Computed properties of MgPtO3 (R3c)

The starting structure is a calculated one from the Open Quantum Materials Database.

VASP relaxed the cell in r2SCAN, with PBE PAW potentials (O, Mg, Pt), a 520 eV cutoff, Gaussian smearing of 0.02 eV. That geometry also served for the hybrid HSE06 (VASP). A copy was also relaxed with PBEsol (VASP) and the machine-learned potential MACE-MPA-0.

Computing times, on virtual CPUs of a shared Intel Xeon server
Method | k-points | One run
r2SCAN (VASP) | 6×6×6 | not given
r2SCAN (GPAW) | 6×6×6 | 3.9 min on 6 CPUs
PBEsol (VASP) | 6×6×6 | not given
HSE06 (VASP) | 3×3×3 | not given
MACE-MPA-0 | n/a | under 1 s on 1 CPU
One run is the wall time to compute the 10-atom cell from scratch, at fixed geometry with those k-points, plus any analysis of its bands, orbitals and charges, which differs between methods.

Spin-orbit coupling is left out of the properties listed below, though the crystal holds Pt.

Property | Method and value
Band gap (eV) | r2SCAN gives 1.57, HSE06 gives 2.80, PBEsol gives 1.28
Formation energy (eV/atom) | r2SCAN gives −1.615, PBEsol gives −1.502, MACE-MPA-0 gives −1.526
Volume per atom (Å³) | r2SCAN gives 10.53, PBEsol gives 10.48, MACE-MPA-0 gives 10.82
Bulk modulus (GPa) | PBEsol gives 199, MACE-MPA-0 gives 176
Harmonic-mean electron mass (m_e) | r2SCAN gives 1.714, PBEsol gives 2.114
Harmonic-mean hole mass (m_e) | r2SCAN gives 1.71, PBEsol gives 1.66

In r2SCAN the gap is nearly direct; the valence edge is mainly O p and Pt d; the conduction edge is mainly Pt d and O p.

At 0 K, PBEsol finds no imaginary vibration at the zone centre.

The crystal is trigonal (R3c). Its primitive cell in extended XYZ format, in Å:
10
Lattice="2.5749 -1.4866 -4.5826 -2.5749 -1.4866 -4.5826 0 2.9733 -4.5826" pbc="T T T"
O -0.788 -1.336 -8.329
O -0.763 1.35 -8.329
O 1.551 -0.014 -8.329
O -1.811 -0.136 -6.038
O 1.024 -1.501 -6.038
O 0.788 1.637 -6.038
Mg 0 0 -0.005
Mg 0 0 -6.879
Pt 0 0 -2.785
Pt 0 0 -9.659

Mg has 6 O at 2.00 to 2.12 Å; Pt has 6 O at 2.04 Å.